Relaxed structures: ZrOs2

In ZrOs2 at 4.5 GPa, every Os atom was replaced by Al, Fe or Ru. Each began in the structure of ZrOs2, and the atoms and the lattice relaxed at 4.5 GPa within its symmetry.

ZrOs2 (P63/mmc), at 4.5 GPa, relaxed in PBE (VASP):
{"group": "P6_3/mmc", "cell": {"a": 5.197, "c": 8.552}, "sites": [["Os", "2a", 0, 0, 0], ["Os", "6h", 0.1725, 0.345, 0.75], ["Zr", "4f", "1/3", "2/3", 0.0667]]}

ZrAl2 (P63/mmc), at 4.5 GPa, relaxed in PBE (VASP):
{"group": "P6_3/mmc", "cell": {"a": 5.23, "c": 8.666}, "sites": [["Al", "2a", 0, 0, 0], ["Al", "6h", 0.1707, 0.3413, 0.75], ["Zr", "4f", "1/3", "2/3", 0.0649]]}

ZrAl2 (P63/mmc), at 4.5 GPa, relaxed in r2SCAN (VASP):
{"group": "P6_3/mmc", "cell": {"a": 5.216, "c": 8.634}, "sites": [["Al", "2a", 0, 0, 0], ["Al", "6h", 0.1706, 0.3412, 0.75], ["Zr", "4f", "1/3", "2/3", 0.0649]]}

ZrFe2 (P63/mmc), at 4.5 GPa, spin-polarized, relaxed in PBE (VASP):
{"group": "P6_3/mmc", "cell": {"a": 4.93, "c": 8.022}, "sites": [["Fe", "2a", 0, 0, 0], ["Fe", "6h", 0.1678, 0.3356, 0.75], ["Zr", "4f", "1/3", "2/3", 0.0621]]}

ZrFe2 (P63/mmc), at 4.5 GPa, spin-polarized, relaxed in r2SCAN (VASP):
{"group": "P6_3/mmc", "cell": {"a": 4.981, "c": 8.094}, "sites": [["Fe", "2a", 0, 0, 0], ["Fe", "6h", 0.1673, 0.3346, 0.75], ["Zr", "4f", "1/3", "2/3", 0.0609]]}

ZrRu2 (P63/mmc), at 4.5 GPa, relaxed in PBE (VASP):
{"group": "P6_3/mmc", "cell": {"a": 5.142, "c": 8.518}, "sites": [["Ru", "2a", 0, 0, 0], ["Ru", "6h", 0.1717, 0.3433, 0.75], ["Zr", "4f", "1/3", "2/3", 0.0667]]}

ZrRu2 (P63/mmc), at 4.5 GPa, relaxed in r2SCAN (VASP):
{"group": "P6_3/mmc", "cell": {"a": 5.117, "c": 8.514}, "sites": [["Ru", "2a", 0, 0, 0], ["Ru", "6h", 0.1717, 0.3435, 0.75], ["Zr", "4f", "1/3", "2/3", 0.0674]]}
